Mg5BeNiO8 (Immm)

This crystal was modelled from Mg6NiO8 (Fm-3m) by replacing 16.7% of the Mg by Be in an ordered pattern.

Structure relaxed by HSE06 in our DFT code. Relaxed separately: r2SCAN (our DFT code) and the machine-learned potential MACE-MPA-0+D3(BJ).

Computing times, on virtual CPUs of a shared AMD EPYC server
Method | k-points | One run
HSE06 (our DFT code) | 5×5×5 | 71 s on 2 CPUs
r2SCAN (our DFT code) | 5×5×5 | 42 s on 1 CPU
HSE12 (our DFT code) | 3×3×3 | 40 s on 1 CPU
MACE-MPA-0+D3(BJ) | n/a | under 1 s on 1 CPU
One run is the wall time to compute the 15-atom cell from scratch, at fixed geometry with those k-points, plus any analysis of its bands, orbitals and charges, which differs between methods. Semilocal runs correct the energies, forces and stresses of HSE12 (our DFT code) for a coarse k-mesh, and a single run's time leaves them out.

A machine-learned potential finds that this structure, once disturbed, distorts and gains at least 15 meV per atom. The properties listed below are for a state with no moment on Ni.

Property | HSE06 | r2SCAN | MACE-MPA-0+D3(BJ)
Band gap (eV) | 3.25 | 1.96 | n/a
Formation energy (eV/atom) | −2.314 | −2.480 | n/a
Volume per atom (Å³) | 9.11 | 9.15 | 9.36
Bulk modulus (GPa) | 161 | 159 | 143
Harmonic-mean electron mass (m_e) | 0.896 | 0.961 | n/a

In HSE06 the gap is indirect. AK13 in the program VASP disagrees on the harmonic-mean electron mass, giving 1.397 m_e.

At 0 K, PBEsol in our DFT code finds it unstable, with imaginary vibration at the zone centre (down to 218i cm⁻¹).

{"space_group": "Immm (No. 71)", "abc_angstrom": [5.647, 5.841, 8.288], "angles": [90, 90, 90], "sites": [["O", "4j", 0, 0.5, 0.2452], ["O", "4i", 0, 0, 0.2249], ["O", "8n", 0.2465, 0.2147, 0], ["Be", "2b", 0.5, 0, 0], ["Mg", "8k", 0.25, 0.25, 0.25], ["Mg", "2d", 0, 0.5, 0], ["Ni", "2a", 0, 0, 0]]}